Crystal record: InSnCrH6 (P-6m2)

InSnCrH6 was modelled from InSnCrF6 (P3) by replacing F by H.

How was it computed?
rVV10: plane-wave DFT, gave the structure
r2SCAN+rVV10: meta-GGA DFT, relaxed for itself

Computing times, on virtual CPUs of a shared AMD EPYC server
Method | k-points | One run
rVV10 | 7×7×7 | 80 s on 1 CPU
r2SCAN+rVV10 | 7×7×7 | 38 s on 1 CPU
HSE06 | 7×7×7 | 3.1 min on 6 CPUs
PBEsol+DMFT (w2dynamics) | 8×8×6 | not given
One run is the wall time to compute the 9-atom cell from scratch, at fixed geometry with those k-points, plus any analysis of its bands, orbitals and charges, which differs between methods. DMFT's k-points and times are for primitive cells, which can have fewer atoms, and one run covers its bands and all the iterations of its loop.

An atom moved by 1.5 Å as the cell relaxed, so its bonds may not be those that it was built with. The cell's proportions changed by 41% as it relaxed. A machine-learned potential finds that this structure, once disturbed, distorts and gains at least 11 meV per atom. The density of states is a broadened average over interpolated bands, and can be 20% or more from the value at the Fermi level itself. Bulk InSnCrH6 was computed with parallel spins. At its relaxed geometry under rVV10, the lower of two antiparallel starts ends within 15 meV per magnetic atom, so the true order is left open. The geometry comes from the rVV10 functional, which tends to make lattice constants too large, by up to about 3%.

Where are the atoms?
data_InSnCrH6
_symmetry_space_group_name_H-M 'P-6m2'
_symmetry_Int_Tables_number 187
_cell_length_a 4.732
_cell_length_b 4.732
_cell_length_c 5.696
_cell_angle_alpha 90
_cell_angle_beta 90
_cell_angle_gamma 120
loop_
_atom_site_label
_atom_site_fract_x
_atom_site_fract_y
_atom_site_fract_z
H1 0.1771 0.3543 0.1866
Cr1 0.3333 0.6667 0
In1 0 0 0.5
Sn1 0.6667 0.3333 0

What is known of its stability?
At 0 K, rVV10 finds it unstable, with imaginary vibration at the zone centre (down to 158i cm⁻¹). In rVV10 it is unstable against its elements.

What does the calculation predict?
Method | Formation energy (eV/atom) | Spin moment per atom (μB) | Volume per atom (Å³) | Density of states at E_F (states/eV per atom)
rVV10 | 0.268 | 0.11 | 12.27 | 0.11
r2SCAN+rVV10 | 0.294 | 0.11 | 11.34 | 0.06

It has no band gap in rVV10, and the states at the Fermi level are mainly Cr d. It has none in HSE06 either. Dynamical mean-field theory (PBEsol+DMFT in w2dynamics; U = 5.7 eV and J = 0.7 eV on Cr d) describes the paramagnet at 600 K. Such results depend on U and J. The paramagnet is a metal whose quasiparticles are damped, so its mass enhancement is rough. It has a mass enhancement of 3.7 and unscreened d moments of up to 1.3 μB.